La5Ni6Al9 (R-3m)

The starting structure is that of HoAl3 (R-3m), with the Al on one of its sites replaced by Ni, and Ho replaced by La.

Method
VASP relaxed the atoms and the lattice in PBE, with PBE PAW potentials (Al, Ni_pv, La), a 520 eV cutoff, Gaussian smearing of 0.1 eV and 5×5×5 k-points along the computed cell's own vectors. The spins are collinear and spin–orbit coupling is left out, so no moment has an orbital part. An atom's moment is the part within a sphere round it, so the atoms' moments needn't add up to the cell's.

Computing times, on virtual CPUs of a shared server
Method | k-points | Work | Runs | Total CPU time
PBE (VASP) | 5×5×5 | 1 cell of 20 atoms, relaxed | 4 | 8.5 h
A total includes any relaxation, mostly from another method's geometry, and further runs for band edges, spin states, other properties or references, whose cells and meshes can differ.

A machine-learned potential finds that the relaxed structure, once disturbed, distorts and gains about 74 meV per atom or more. The PBE formation energy is against the pure elements, each relaxed by the same method, and has no fitted corrections. In a test on known compounds, such values lay typically 0.05 eV per atom from measured enthalpies, and over 0.18 in one case of ten. It doesn't show whether the crystal is stable against other compounds.

Structure
The crystal is trigonal (R-3m). Its 20-atom cell in POSCAR format:
La5Ni6Al9
1.0
-3.2225 5.5816 0
3.2225 5.5816 0
-3.2225 -1.8605 -11.097
Al Ni La
9 6 5
Direct
0.107 0.786 0.2453
0.5408 0.3523 0.2453
0.107 0.3523 0.2453
0.893 0.214 0.7547
0.4592 0.6477 0.7547
0.5 0.5 0
0 0.5 0
0.5 0 0
0.893 0.6477 0.7547
0.6028 0.1966 0.5938
0.2007 0.1966 0.5938
0.6028 0.7944 0.5938
0.3972 0.8034 0.4062
0.7993 0.8034 0.4062
0.3972 0.2056 0.4062
0.5942 0.8116 0.2174
0.4058 0.1884 0.7826
0.8451 0.3099 0.4648
0.1549 0.6901 0.5352
0 0 0

Spin moments in μB, in the same order of atoms:
PBE: 0.00 0.00 0.00 0.00 0.00 0.00 0.00 0.00 0.00 0.00 0.00 0.00 0.00 0.00 0.00 0.00 0.00 0.00 0.00 0.00

Results
Property | Method and value
Net spin moment of the 20-atom cell | PBE gives 0.00 μB
Formation energy | PBE gives −0.268 eV/atom
Volume | PBE gives 19.96 Å³ per atom

In PBE the state given has no atom with a moment of 0.1 μB or more, and no gap or one of under 0.1 eV. Its spins started with sizes of 1.5 μB on Ni. The crystal was first relaxed from a start with parallel spins, and two other patterns of signs were then tried at that geometry. Both ended with much the same moments as the first. An order that wasn't tried may lie lower. The relaxation kept the symmetry of the atoms and their starting spins. Any distortions of under 0.02 Å were then averaged out.